Relaxed structures: CoCrS2Br2

Sheets with different numbers of (100) layers were taken from layered CoCrS2Br2, stacked as in the bulk. Indices refer to the conventional cell of the ordered crystal (P21/m). Each sheet stands free in vacuum, and its atoms and in-plane lattice relaxed.

CoCrS2Br2 (P21/m), spin-polarized, relaxed in rev-vdW-DF2 (VASP):
{"group": "P2_1/m", "cell": {"a": 7.926, "b": 3.446, "c": 9.123, "beta": 90.14}, "sites": [["Br", "2e", 0.3334, 0.75, 0.6174], ["Br", "2e", 0.3594, 0.75, 0.133], ["Co", "2e", 0.1185, 0.25, 0.6214], ["Cr", "2e", 0.1324, 0.25, 0.1267], ["S", "2e", 0.0626, 0.25, 0.3819], ["S", "2e", 0.0718, 0.25, 0.8695]]}

A sheet of CoCrS2Br2 (P21/m), 1 layer, spin-polarized, relaxed in r2SCAN+rVV10 (VASP):
12
Lattice="3.436 0 0 0 9.1588 0 0 0 18.6969" pbc="T T F"
Br 0.859 8.019 6.46
Br 0.859 3.463 6.732
Cr 2.577 8.02 8.265
Co 2.577 3.456 8.431
S 2.577 1.205 8.8
S 2.577 5.656 8.815
S 0.859 3.503 9.882
S 0.859 7.954 9.897
Co 0.859 5.703 10.266
Cr 0.859 1.139 10.432
Br 2.577 5.696 11.965
Br 2.577 1.14 12.237

A sheet of CoCrS2Br2 (P21/m), 1 layer, spin-polarized, relaxed in rev-vdW-DF2 (VASP):
12
Lattice="3.4384 0 0 0 9.0936 0 0 0 18.6969" pbc="T T F"
Br 0.86 7.968 6.45
Br 0.86 3.437 6.715
Cr 2.579 7.964 8.26
Co 2.579 3.43 8.426
S 2.579 1.19 8.821
S 2.579 5.621 8.831
S 0.86 3.473 9.866
S 0.86 7.903 9.876
Co 0.86 5.663 10.271
Cr 0.86 1.13 10.437
Br 2.579 5.657 11.982
Br 2.579 1.125 12.247

A sheet of CoCrS2Br2 (P21/m), 2 layers, spin-polarized, relaxed in r2SCAN+rVV10 (VASP):
24
Lattice="3.4392 0 0 0 9.1675 0 0 0 26.6226" pbc="T T F"
Br 0.86 8.029 6.449
Br 0.86 3.497 6.69
Cr 2.579 8.039 8.253
Co 2.579 3.482 8.388
S 2.579 1.222 8.755
S 2.579 5.679 8.792
S 0.86 3.521 9.834
S 0.86 7.978 9.89
Co 0.86 5.711 10.242
Cr 0.86 1.168 10.385
Br 2.579 5.674 11.939
Br 2.579 1.21 12.182
Br 0.86 7.937 14.441
Br 0.86 3.473 14.684
Cr 2.579 7.979 16.237
Co 2.579 3.436 16.38
S 2.579 1.169 16.733
S 2.579 5.626 16.788
S 0.86 3.468 17.83
S 0.86 7.925 17.868
Co 0.86 5.665 18.235
Cr 0.86 1.108 18.369
Br 2.579 5.65 19.933
Br 2.579 1.118 20.173

A sheet of CoCrS2Br2 (P21/m), 2 layers, spin-polarized, relaxed in rev-vdW-DF2 (VASP):
24
Lattice="3.4425 0 0 0 9.1034 0 0 0 26.6226" pbc="T T F"
Br 0.861 7.978 6.436
Br 0.861 3.473 6.671
Cr 2.582 7.984 8.245
Co 2.582 3.457 8.381
S 2.582 1.208 8.772
S 2.582 5.645 8.806
S 0.861 3.493 9.816
S 0.861 7.929 9.867
Co 0.861 5.673 10.245
Cr 0.861 1.16 10.387
Br 2.582 5.633 11.953
Br 2.582 1.202 12.189
Br 0.861 7.881 14.434
Br 0.861 3.45 14.67
Cr 2.582 7.923 16.235
Co 2.582 3.41 16.378
S 2.582 1.154 16.756
S 2.582 5.59 16.807
S 0.861 3.438 17.817
S 0.861 7.875 17.851
Co 0.861 5.626 18.242
Cr 0.861 1.099 18.378
Br 2.582 5.61 19.952
Br 2.582 1.105 20.186
